Relaxed structures: Sb2Te3

In Sb2Te3, one Sb atom in 14 was replaced by Sc, Nb or Re. All runs used one cell of 35 atoms, in which the atoms and the lattice relaxed.

Sc substituting for Sb in Sb2Te3 (R-3m), 1 in 14, relaxed in r2SCAN+rVV10:
{"group": "R3", "cell": {"a": 11.312, "c": 31.007}, "sites": [["Sb", "3a", 0, 0, 0.1751], ["Sb", "9b", 0.0476, 0.808, 0.636], ["Sb", "9b", 0.0494, 0.8106, 0.841], ["Sb", "9b", 0.1429, 0.4265, 0.9694], ["Sb", "9b", 0.1464, 0.4288, 0.1743], ["Sc", "3a", 0, 0, 0.9631], ["Te", "3a", 0, 0, 0.3568], ["Te", "3a", 0, 0, 0.5713], ["Te", "3a", 0, 0, 0.7857], ["Te", "9b", 0.0455, 0.817, 0.0202], ["Te", "9b", 0.0465, 0.8085, 0.4533], ["Te", "9b", 0.0475, 0.8095, 0.2381], ["Te", "9b", 0.1426, 0.4286, 0.3572], ["Te", "9b", 0.1433, 0.4282, 0.7863], ["Te", "9b", 0.1494, 0.4364, 0.5736]]}

Sc substituting for Sb in Sb2Te3 (R-3m), 1 in 14, relaxed in rVV10:
{"group": "R3", "cell": {"a": 11.578, "c": 30.743}, "sites": [["Sb", "3a", 0, 0, 0.8266], ["Sb", "9b", 0.0501, 0.2406, 0.6954], ["Sb", "9b", 0.0503, 0.2376, 0.4941], ["Sb", "9b", 0.1414, 0.7148, 0.0288], ["Sb", "9b", 0.1434, 0.7161, 0.8276], ["Sc", "3a", 0, 0, 0.0361], ["Te", "3a", 0, 0, 0.2172], ["Te", "3a", 0, 0, 0.4285], ["Te", "3a", 0, 0, 0.6401], ["Te", "9b", 0.0458, 0.2288, 0.0928], ["Te", "9b", 0.0479, 0.2382, 0.8833], ["Te", "9b", 0.048, 0.2383, 0.3064], ["Te", "9b", 0.1419, 0.7129, 0.2164], ["Te", "9b", 0.1431, 0.7147, 0.4284], ["Te", "9b", 0.1528, 0.7115, 0.644]]}

Nb substituting for Sb in Sb2Te3 (R-3m), 1 in 14, spin-polarized, relaxed in r2SCAN+rVV10:
{"group": "R3", "cell": {"a": 11.307, "c": 30.792}, "sites": [["Nb", "3a", 0, 0, 0.5355], ["Sb", "3a", 0, 0, 0.7462], ["Sb", "9b", 0.047, 0.809, 0.2076], ["Sb", "9b", 0.0499, 0.8112, 0.4125], ["Sb", "9b", 0.1432, 0.428, 0.5409], ["Sb", "9b", 0.1454, 0.4285, 0.7455], ["Te", "3a", 0, 0, 0.1425], ["Te", "3a", 0, 0, 0.3567], ["Te", "3a", 0, 0, 0.9291], ["Te", "9b", 0.0443, 0.8222, 0.5901], ["Te", "9b", 0.0453, 0.8076, 0.0243], ["Te", "9b", 0.0475, 0.8092, 0.8096], ["Te", "9b", 0.1429, 0.4281, 0.9292], ["Te", "9b", 0.144, 0.4282, 0.357], ["Te", "9b", 0.1524, 0.4405, 0.1465]]}

Nb substituting for Sb in Sb2Te3 (R-3m), 1 in 14, spin-polarized, relaxed in rVV10:
{"group": "R3", "cell": {"a": 11.593, "c": 30.522}, "sites": [["Nb", "3a", 0, 0, 0.32], ["Sb", "3a", 0, 0, 0.1126], ["Sb", "9b", 0.0476, 0.2385, 0.9812], ["Sb", "9b", 0.05, 0.2382, 0.7801], ["Sb", "9b", 0.143, 0.7144, 0.3145], ["Sb", "9b", 0.1441, 0.7166, 0.1133], ["Te", "3a", 0, 0, 0.5033], ["Te", "3a", 0, 0, 0.7141], ["Te", "3a", 0, 0, 0.9252], ["Te", "9b", 0.0446, 0.2235, 0.3767], ["Te", "9b", 0.0482, 0.2382, 0.1695], ["Te", "9b", 0.0491, 0.2387, 0.5918], ["Te", "9b", 0.1407, 0.7114, 0.5023], ["Te", "9b", 0.143, 0.7148, 0.7141], ["Te", "9b", 0.1581, 0.7105, 0.9314]]}

Re substituting for Sb in Sb2Te3 (R-3m), 1 in 14, spin-polarized, relaxed in r2SCAN+rVV10:
{"group": "R3", "cell": {"a": 11.286, "c": 30.65}, "sites": [["Re", "3a", 0, 0, 0.677], ["Sb", "3a", 0, 0, 0.8888], ["Sb", "9b", 0.0481, 0.8097, 0.3506], ["Sb", "9b", 0.05, 0.8114, 0.5558], ["Sb", "9b", 0.1429, 0.4282, 0.6842], ["Sb", "9b", 0.1458, 0.4287, 0.8879], ["Te", "3a", 0, 0, 0.0736], ["Te", "3a", 0, 0, 0.285], ["Te", "3a", 0, 0, 0.4995], ["Te", "9b", 0.0414, 0.8315, 0.7305], ["Te", "9b", 0.0427, 0.8054, 0.1665], ["Te", "9b", 0.049, 0.8095, 0.9523], ["Te", "9b", 0.1435, 0.4273, 0.4996], ["Te", "9b", 0.1436, 0.4265, 0.0728], ["Te", "9b", 0.1587, 0.4496, 0.2918]]}

Re substituting for Sb in Sb2Te3 (R-3m), 1 in 14, spin-polarized, relaxed in rVV10:
{"group": "R3", "cell": {"a": 11.58, "c": 30.356}, "sites": [["Re", "3a", 0, 0, 0.463], ["Sb", "3a", 0, 0, 0.2557], ["Sb", "9b", 0.0471, 0.2381, 0.1238], ["Sb", "9b", 0.0502, 0.2381, 0.9235], ["Sb", "9b", 0.1441, 0.7155, 0.4574], ["Sb", "9b", 0.1445, 0.717, 0.2558], ["Te", "3a", 0, 0, 0.0665], ["Te", "3a", 0, 0, 0.6461], ["Te", "3a", 0, 0, 0.8576], ["Te", "9b", 0.0419, 0.2147, 0.5169], ["Te", "9b", 0.0482, 0.2384, 0.3129], ["Te", "9b", 0.0507, 0.2398, 0.734], ["Te", "9b", 0.1387, 0.7092, 0.6458], ["Te", "9b", 0.1434, 0.7161, 0.8571], ["Te", "9b", 0.1653, 0.7079, 0.0766]]}
